Crystal record: PrRh3C2 (P6/mmm)

This crystal was derived from LaRu3C2 (P6/mmm; itself made from YRu3Si2 by substitution) by replacing La by Pr, then replacing Ru by Rh.

The geometry is from PBE (VASP, 520 eV cutoff) under symmetry constraints. Single-point runs followed with all-electron LDA (FLEUR). Values from the machine-learned potential PET-OMat-S follow a separate relaxation.

Computing times, on virtual CPUs of a shared server
Method | k-points | One run
PBE (VASP) | 7×7×12 | not given
LDA (FLEUR) | 7×7×12 | 18 min on 4 CPUs
PET-OMat-S | n/a | under 1 s on 1 CPU
One run is the wall time to compute the 6-atom cell from scratch, at fixed geometry with those k-points, plus any analysis of its bands, orbitals and charges, which differs between methods.

A machine-learned potential finds that this structure, once disturbed, distorts and gains at least 70 meV per atom. The formation energy's elemental references include diamond-cubic C. PBE: Without U the 4f levels lie too near the Fermi level. LDA: The open 4f shell is treated as ordinary bands, which puts it at or too near the Fermi level, so gaps aren't realistic. The spins were started parallel, and another order may lie lower.

Property | PBE | PET-OMat-S | LDA
Formation energy (eV/atom) | −0.069 | −0.014 | n/a
Spin moment per atom (μB) | 0.35 | n/a | 0.35
Volume per atom (Å³) | 13.03 | 13.20 | n/a
Bulk modulus (GPa) | n/a | 212 | n/a

It has no band gap in PBE, and the states at the Fermi level are mainly Pr f and Rh d.

At 0 K, PET-OMat-S finds it unstable, with imaginary vibration at the zone centre (down to 61i cm⁻¹).

The crystal is hexagonal (P6/mmm). Its primitive cell in JSON:
{"lattice_angstrom": [[5.3782, 0.0, 0.0], [-2.6891, 4.6577, 0.0], [0.0, 0.0, 3.1198]], "species": ["C", "C", "Rh", "Rh", "Rh", "Pr"], "fractional": [[0.6667, 0.3333, 0.0], [0.3333, 0.6667, 0.0], [0.5, 0.5, 0.5], [0.5, 0.0, 0.5], [0.0, 0.5, 0.5], [0.0, 0.0, 0.0]]}